Relaxed structures: AuAg3

Shear strain was applied to AuAg3 between [010] and [100]. The strain is the decrease of the right angle between them, in hundredths of a radian. Indices refer to the conventional cell of the ordered crystal (Cmmm). On the cubic axes of the simpler crystal in which Ag and Au aren't told apart, [010] is of the type <100> and [100] is of the type <110>. Only the atoms relaxed in the strained cells.

AuAg3 (Cmmm), +1.2% shear strain between [010] and [100], relaxed in LDA (GPAW) (doubtful):
{"group": "P2/m", "cell": {"a": 4.893, "b": 2.84, "c": 4.949, "beta": 109.48}, "sites": [["Ag", "1b", 0, 0.5, 0], ["Ag", "1c", 0, 0, 0.5], ["Ag", "1d", 0.5, 0, 0], ["Au", "1h", 0.5, 0.5, 0.5]]}

AuAg3 (Cmmm), +2.4% shear strain between [010] and [100], relaxed in LDA (GPAW) (doubtful):
{"group": "P2/m", "cell": {"a": 4.865, "b": 2.84, "c": 4.977, "beta": 109.48}, "sites": [["Ag", "1b", 0, 0.5, 0], ["Ag", "1c", 0, 0, 0.5], ["Ag", "1d", 0.5, 0, 0], ["Au", "1h", 0.5, 0.5, 0.5]]}

AuAg3 (Cmmm), +3.6% shear strain between [010] and [100], relaxed in LDA (GPAW) (doubtful):
{"group": "P2/m", "cell": {"a": 4.837, "b": 2.84, "c": 5.005, "beta": 109.49}, "sites": [["Ag", "1b", 0, 0.5, 0], ["Ag", "1c", 0, 0, 0.5], ["Ag", "1d", 0.5, 0, 0], ["Au", "1h", 0.5, 0.5, 0.5]]}
